Relaxed structures: TiCo2Al

In TiCo2Al, one Ti atom in 8 was replaced by V, Nb or Ta. All runs used one cell of 32 atoms, in which the atoms and the lattice relaxed.

V substituting for Ti in TiCo2Al (Fm-3m), 1 in 8, spin-polarized, relaxed in r2SCAN:
{"group": "Fm-3m", "cell": {"a": 11.582}, "sites": [["Al", "8c", 0.25, 0.25, 0.25], ["Al", "24e", 0, 0, 0.2498], ["Co", "32f", 0.123, 0.123, 0.123], ["Co", "32f", 0.125, 0.125, 0.375], ["Ti", "4b", 0, 0, 0.5], ["Ti", "24d", 0, 0.25, 0.25], ["V", "4a", 0, 0, 0]]}

V substituting for Ti in TiCo2Al (Fm-3m), 1 in 8, spin-polarized, relaxed in PBEsol:
{"group": "Fm-3m", "cell": {"a": 11.507}, "sites": [["Al", "8c", 0.25, 0.25, 0.25], ["Al", "24e", 0, 0, 0.2497], ["Co", "32f", 0.1231, 0.1231, 0.1231], ["Co", "32f", 0.125, 0.125, 0.375], ["Ti", "4b", 0, 0, 0.5], ["Ti", "24d", 0, 0.25, 0.25], ["V", "4a", 0, 0, 0]]}

Nb substituting for Ti in TiCo2Al (Fm-3m), 1 in 8, spin-polarized, relaxed in r2SCAN:
{"group": "Fm-3m", "cell": {"a": 11.638}, "sites": [["Al", "8c", 0.25, 0.25, 0.25], ["Al", "24e", 0, 0, 0.2516], ["Co", "32f", 0.1251, 0.1251, 0.3749], ["Co", "32f", 0.1255, 0.1255, 0.1255], ["Nb", "4a", 0, 0, 0], ["Ti", "4b", 0, 0, 0.5], ["Ti", "24d", 0, 0.25, 0.25]]}

Nb substituting for Ti in TiCo2Al (Fm-3m), 1 in 8, spin-polarized, relaxed in PBEsol:
{"group": "Fm-3m", "cell": {"a": 11.562}, "sites": [["Al", "8c", 0.25, 0.25, 0.25], ["Al", "24e", 0, 0, 0.2516], ["Co", "32f", 0.1251, 0.1251, 0.3749], ["Co", "32f", 0.1256, 0.1256, 0.1256], ["Nb", "4a", 0, 0, 0], ["Ti", "4b", 0, 0, 0.5], ["Ti", "24d", 0, 0.25, 0.25]]}

Ta substituting for Ti in TiCo2Al (Fm-3m), 1 in 8, spin-polarized, relaxed in r2SCAN:
{"group": "Fm-3m", "cell": {"a": 11.635}, "sites": [["Al", "8c", 0.25, 0.25, 0.25], ["Al", "24e", 0, 0, 0.2514], ["Co", "32f", 0.1252, 0.1252, 0.3748], ["Co", "32f", 0.1254, 0.1254, 0.1254], ["Ta", "4a", 0, 0, 0], ["Ti", "4b", 0, 0, 0.5], ["Ti", "24d", 0, 0.25, 0.25]]}

Ta substituting for Ti in TiCo2Al (Fm-3m), 1 in 8, spin-polarized, relaxed in PBEsol:
{"group": "Fm-3m", "cell": {"a": 11.561}, "sites": [["Al", "8c", 0.25, 0.25, 0.25], ["Al", "24e", 0, 0, 0.2515], ["Co", "32f", 0.1252, 0.1252, 0.3748], ["Co", "32f", 0.1255, 0.1255, 0.1255], ["Ta", "4a", 0, 0, 0], ["Ti", "4b", 0, 0, 0.5], ["Ti", "24d", 0, 0.25, 0.25]]}
